Relaxed structures: Ca3AsClBr2

In Ca3AsClBr2, one As atom in 4 was replaced by Ge, Se or Sb. All runs used one cell of 28 atoms, in which the atoms and the lattice relaxed.

Ca3AsClBr2 (P4/mmm), relaxed in r2SCAN+rVV10 (our DFT code):
{"group": "P4/mmm", "cell": {"a": 5.797, "c": 5.905}, "sites": [["As", "1b", 0, 0, 0.5], ["Br", "2f", 0, 0.5, 0], ["Ca", "1a", 0, 0, 0], ["Ca", "2e", 0, 0.5, 0.5], ["Cl", "1d", 0.5, 0.5, 0.5]]}

Ca3AsClBr2 (P4/mmm), relaxed in HSE03 (our DFT code):
{"group": "P4/mmm", "cell": {"a": 5.85, "c": 5.964}, "sites": [["As", "1b", 0, 0, 0.5], ["Br", "2f", 0, 0.5, 0], ["Ca", "1a", 0, 0, 0], ["Ca", "2e", 0, 0.5, 0.5], ["Cl", "1d", 0.5, 0.5, 0.5]]}

Ca3AsClBr2 (P4/mmm), relaxed in LDA (CP2K):
{"group": "P4/mmm", "cell": {"a": 5.707, "c": 5.82}, "sites": [["As", "1b", 0, 0, 0.5], ["Br", "2f", 0, 0.5, 0], ["Ca", "1a", 0, 0, 0], ["Ca", "2e", 0, 0.5, 0.5], ["Cl", "1d", 0.5, 0.5, 0.5]]}

Ge substituting for As in Ca3AsClBr2 (P4/mmm), 1 in 4, spin-polarized, relaxed in r2SCAN (our DFT code):
{"group": "I4/mmm", "cell": {"a": 11.675, "c": 11.921}, "sites": [["As", "2b", 0, 0, 0.5], ["As", "4c", 0, 0.5, 0], ["Br", "16n", 0, 0.2507, 0.2507], ["Ca", "4d", 0, 0.5, 0.25], ["Ca", "4e", 0, 0, 0.2523], ["Ca", "8i", 0, 0.2517, 0], ["Ca", "8j", 0, 0.2498, 0.5], ["Cl", "8h", 0.2497, 0.2497, 0.5], ["Ge", "2a", 0, 0, 0]]}

Ge substituting for As in Ca3AsClBr2 (P4/mmm), 1 in 4, spin-polarized, relaxed in PBEsol (our DFT code):
{"group": "I4/mmm", "cell": {"a": 11.549, "c": 11.776}, "sites": [["As", "2b", 0, 0, 0.5], ["As", "4c", 0, 0.5, 0], ["Br", "16n", 0, 0.2506, 0.2506], ["Ca", "4d", 0, 0.5, 0.25], ["Ca", "4e", 0, 0, 0.2516], ["Ca", "8i", 0, 0.2512, 0], ["Ca", "8j", 0, 0.2498, 0.5], ["Cl", "8h", 0.2491, 0.2491, 0.5], ["Ge", "2a", 0, 0, 0]]}

Ge substituting for As in Ca3AsClBr2 (P4/mmm), 1 in 4, spin-polarized, relaxed in r2SCAN+rVV10 (our DFT code):
{"group": "I4/mmm", "cell": {"a": 11.642, "c": 11.802}, "sites": [["As", "2b", 0, 0, 0.5], ["As", "4c", 0, 0.5, 0], ["Br", "16n", 0, 0.2497, 0.25], ["Ca", "4d", 0, 0.5, 0.25], ["Ca", "4e", 0, 0, 0.252], ["Ca", "8i", 0, 0.253, 0], ["Ca", "8j", 0, 0.2498, 0.5], ["Cl", "8h", 0.2476, 0.2476, 0.5], ["Ge", "2a", 0, 0, 0]]}

Ge substituting for As in Ca3AsClBr2 (P4/mmm), 1 in 4, spin-polarized, relaxed in HSE03 (our DFT code):
{"group": "I4/mmm", "cell": {"a": 11.731, "c": 11.959}, "sites": [["As", "2b", 0, 0, 0.5], ["As", "4c", 0, 0.5, 0], ["Br", "16n", 0, 0.2506, 0.2505], ["Ca", "4d", 0, 0.5, 0.25], ["Ca", "4e", 0, 0, 0.2527], ["Ca", "8i", 0, 0.2525, 0], ["Ca", "8j", 0, 0.2498, 0.5], ["Cl", "8h", 0.2487, 0.2487, 0.5], ["Ge", "2a", 0, 0, 0]]}

Se substituting for As in Ca3AsClBr2 (P4/mmm), 1 in 4, relaxed in r2SCAN (our DFT code):
{"group": "I4/mmm", "cell": {"a": 11.63, "c": 11.849}, "sites": [["As", "2b", 0, 0, 0.5], ["As", "4c", 0, 0.5, 0], ["Br", "16n", 0, 0.2485, 0.2483], ["Ca", "4d", 0, 0.5, 0.25], ["Ca", "4e", 0, 0, 0.2565], ["Ca", "8i", 0, 0.2549, 0], ["Ca", "8j", 0, 0.2503, 0.5], ["Cl", "8h", 0.2472, 0.2472, 0], ["Se", "2a", 0, 0, 0]]}

Se substituting for As in Ca3AsClBr2 (P4/mmm), 1 in 4, relaxed in PBEsol (our DFT code):
{"group": "I4/mmm", "cell": {"a": 11.503, "c": 11.714}, "sites": [["As", "2b", 0, 0, 0.5], ["As", "4c", 0, 0.5, 0], ["Br", "16n", 0, 0.2486, 0.2484], ["Ca", "4d", 0, 0.5, 0.25], ["Ca", "4e", 0, 0, 0.2558], ["Ca", "8i", 0, 0.2544, 0], ["Ca", "8j", 0, 0.2503, 0.5], ["Cl", "8h", 0.2473, 0.2473, 0], ["Se", "2a", 0, 0, 0]]}

Se substituting for As in Ca3AsClBr2 (P4/mmm), 1 in 4, relaxed in r2SCAN+rVV10 (our DFT code):
{"group": "I4/mmm", "cell": {"a": 11.565, "c": 11.778}, "sites": [["As", "2b", 0, 0, 0.5], ["As", "4c", 0, 0.5, 0], ["Br", "16n", 0, 0.2486, 0.2483], ["Ca", "4d", 0, 0.5, 0.25], ["Ca", "4e", 0, 0, 0.2561], ["Ca", "8i", 0, 0.2546, 0], ["Ca", "8j", 0, 0.2503, 0.5], ["Cl", "8h", 0.2474, 0.2474, 0], ["Se", "2a", 0, 0, 0]]}

Se substituting for As in Ca3AsClBr2 (P4/mmm), 1 in 4, relaxed in LDA (CP2K):
{"group": "I4/mmm", "cell": {"a": 11.388, "c": 11.609}, "sites": [["As", "2b", 0, 0, 0.5], ["As", "4c", 0, 0.5, 0], ["Br", "16n", 0, 0.2487, 0.2484], ["Ca", "4d", 0, 0.5, 0.25], ["Ca", "4e", 0, 0, 0.256], ["Ca", "8i", 0, 0.2544, 0], ["Ca", "8j", 0, 0.2503, 0.5], ["Cl", "8h", 0.2475, 0.2475, 0], ["Se", "2a", 0, 0, 0]]}

Sb substituting for As in Ca3AsClBr2 (P4/mmm), 1 in 4, relaxed in r2SCAN (our DFT code):
{"group": "I4/mmm", "cell": {"a": 11.752, "c": 11.967}, "sites": [["As", "2b", 0, 0, 0.5], ["As", "4c", 0, 0.5, 0], ["Br", "16n", 0, 0.251, 0.2512], ["Ca", "4d", 0, 0.5, 0.25], ["Ca", "4e", 0, 0, 0.2573], ["Ca", "8i", 0, 0.2571, 0], ["Ca", "8j", 0, 0.2498, 0.5], ["Cl", "8h", 0.2478, 0.2478, 0.5], ["Sb", "2a", 0, 0, 0]]}

Sb substituting for As in Ca3AsClBr2 (P4/mmm), 1 in 4, relaxed in PBEsol (our DFT code):
{"group": "I4/mmm", "cell": {"a": 11.624, "c": 11.83}, "sites": [["As", "2b", 0, 0, 0.5], ["As", "4c", 0, 0.5, 0], ["Br", "16n", 0, 0.2509, 0.251], ["Ca", "4d", 0, 0.5, 0.25], ["Ca", "4e", 0, 0, 0.2572], ["Ca", "8i", 0, 0.257, 0], ["Ca", "8j", 0, 0.2498, 0.5], ["Cl", "8h", 0.248, 0.248, 0.5], ["Sb", "2a", 0, 0, 0]]}

Sb substituting for As in Ca3AsClBr2 (P4/mmm), 1 in 4, relaxed in r2SCAN+rVV10 (our DFT code):
{"group": "I4/mmm", "cell": {"a": 11.687, "c": 11.895}, "sites": [["As", "2b", 0, 0, 0.5], ["As", "4c", 0, 0.5, 0], ["Br", "16n", 0, 0.251, 0.2511], ["Ca", "4d", 0, 0.5, 0.25], ["Ca", "4e", 0, 0, 0.2572], ["Ca", "8i", 0, 0.257, 0], ["Ca", "8j", 0, 0.2499, 0.5], ["Cl", "8h", 0.248, 0.248, 0.5], ["Sb", "2a", 0, 0, 0]]}

Sb substituting for As in Ca3AsClBr2 (P4/mmm), 1 in 4, relaxed in HSE03 (our DFT code):
{"group": "I4/mmm", "cell": {"a": 11.795, "c": 12.016}, "sites": [["As", "2b", 0, 0, 0.5], ["As", "4c", 0, 0.5, 0], ["Br", "16n", 0, 0.2511, 0.2512], ["Ca", "4d", 0, 0.5, 0.25], ["Ca", "4e", 0, 0, 0.2572], ["Ca", "8i", 0, 0.2571, 0], ["Ca", "8j", 0, 0.2498, 0.5], ["Cl", "8h", 0.2477, 0.2477, 0.5], ["Sb", "2a", 0, 0, 0]]}

Sb substituting for As in Ca3AsClBr2 (P4/mmm), 1 in 4, relaxed in LDA (CP2K):
{"group": "I4/mmm", "cell": {"a": 11.499, "c": 11.717}, "sites": [["As", "2b", 0, 0, 0.5], ["As", "4c", 0, 0.5, 0], ["Br", "16n", 0, 0.2508, 0.251], ["Ca", "4d", 0, 0.5, 0.25], ["Ca", "4e", 0, 0, 0.257], ["Ca", "8i", 0, 0.2568, 0], ["Ca", "8j", 0, 0.2499, 0.5], ["Cl", "8h", 0.2483, 0.2483, 0.5], ["Sb", "2a", 0, 0, 0]]}
